Relaxed structures: Sc2Ni2Si

The amount of Ga in Sc2Ni2Si was varied, by putting it in place of one Si atom in cells of 30 and 20 atoms. In each cell the atoms and the lattice relaxed.

Sc2Ni2Si (Immm), relaxed in HSE06:
{"group": "Immm", "cell": {"a": 3.948, "b": 4.993, "c": 7.732}, "sites": [["Ni", "4g", 0, 0.257, 0], ["Sc", "4i", 0, 0, 0.3017], ["Si", "2b", 0, 0.5, 0.5]]}

Ga substituting for Si in Sc2Ni2Si (Immm), 16.7% Ga, relaxed in r2SCAN:
{"group": "C2/m", "cell": {"a": 8.736, "b": 14.975, "c": 7.88, "beta": 116.79}, "sites": [["Ga", "2c", 0, 0, 0.5], ["Ni", "8j", 0, 0.0882, 0.7558], ["Ni", "8j", 0.0008, 0.248, 0.2504], ["Ni", "8j", 0.0029, 0.4199, 0.2515], ["Sc", "4i", 0.198, 0.5, 0.0957], ["Sc", "4i", 0.1981, 0.5, 0.6024], ["Sc", "8j", 0.1982, 0.1677, 0.5993], ["Sc", "8j", 0.1991, 0.1673, 0.0993], ["Si", "2a", 0, 0, 0], ["Si", "4g", 0, 0.3335, 0], ["Si", "4h", 0, 0.3334, 0.5]]}

Ga substituting for Si in Sc2Ni2Si (Immm), 16.7% Ga, relaxed in PBEsol:
{"group": "C2/m", "cell": {"a": 8.663, "b": 14.915, "c": 7.838, "beta": 116.89}, "sites": [["Ga", "2c", 0, 0, 0.5], ["Ni", "8j", 0.0001, 0.0884, 0.7556], ["Ni", "8j", 0.0009, 0.2477, 0.2504], ["Ni", "8j", 0.0033, 0.4202, 0.2518], ["Sc", "4i", 0.1985, 0.5, 0.0954], ["Sc", "4i", 0.1986, 0.5, 0.6032], ["Sc", "8j", 0.1987, 0.1677, 0.5996], ["Sc", "8j", 0.1996, 0.1673, 0.0996], ["Si", "2a", 0, 0, 0], ["Si", "4g", 0, 0.3335, 0], ["Si", "4h", 0, 0.3334, 0.5]]}

Ga substituting for Si in Sc2Ni2Si (Immm), 16.7% Ga, relaxed in HSE06:
{"group": "C2/m", "cell": {"a": 8.651, "b": 15.058, "c": 7.95, "beta": 117.32}, "sites": [["Ga", "2a", 0, 0, 0], ["Ni", "8j", 0, 0.0876, 0.7439], ["Ni", "8j", 0.0011, 0.2485, 0.7504], ["Ni", "8j", 0.0039, 0.4195, 0.752], ["Sc", "4i", 0.1988, 0.5, 0.596], ["Sc", "4i", 0.199, 0.5, 0.1029], ["Sc", "8j", 0.1988, 0.1679, 0.1], ["Sc", "8j", 0.1999, 0.1671, 0.5995], ["Si", "2c", 0, 0, 0.5], ["Si", "4g", 0, 0.3331, 0], ["Si", "4h", 0, 0.3331, 0.5]]}

Ga substituting for Si in Sc2Ni2Si (Immm), 25% Ga, relaxed in r2SCAN:
{"group": "Fmmm", "cell": {"a": 7.903, "b": 10.002, "c": 15.567}, "sites": [["Ga", "4b", 0, 0, 0.5], ["Ni", "16m", 0, 0.1205, 0.2508], ["Ni", "16o", 0.2439, 0.1312, 0], ["Sc", "16m", 0, 0.2493, 0.0998], ["Sc", "16n", 0.2475, 0, 0.1511], ["Si", "4a", 0, 0, 0], ["Si", "8f", 0.25, 0.25, 0.25]]}

Ga substituting for Si in Sc2Ni2Si (Immm), 25% Ga, relaxed in PBEsol:
{"group": "Fmmm", "cell": {"a": 7.864, "b": 9.959, "c": 15.418}, "sites": [["Ga", "4b", 0, 0, 0.5], ["Ni", "16m", 0, 0.12, 0.251], ["Ni", "16o", 0.2442, 0.1315, 0], ["Sc", "16m", 0, 0.2493, 0.1], ["Sc", "16n", 0.247, 0, 0.1508], ["Si", "4a", 0, 0, 0], ["Si", "8f", 0.25, 0.25, 0.25]]}

Ga substituting for Si in Sc2Ni2Si (Immm), 25% Ga, relaxed in HSE06:
{"group": "Fmmm", "cell": {"a": 7.979, "b": 10.058, "c": 15.331}, "sites": [["Ga", "4b", 0, 0, 0.5], ["Ni", "16m", 0, 0.121, 0.2512], ["Ni", "16o", 0.2439, 0.1305, 0], ["Sc", "16m", 0, 0.2487, 0.1003], ["Sc", "16n", 0.2477, 0, 0.1504], ["Si", "4a", 0, 0, 0], ["Si", "8f", 0.25, 0.25, 0.25]]}
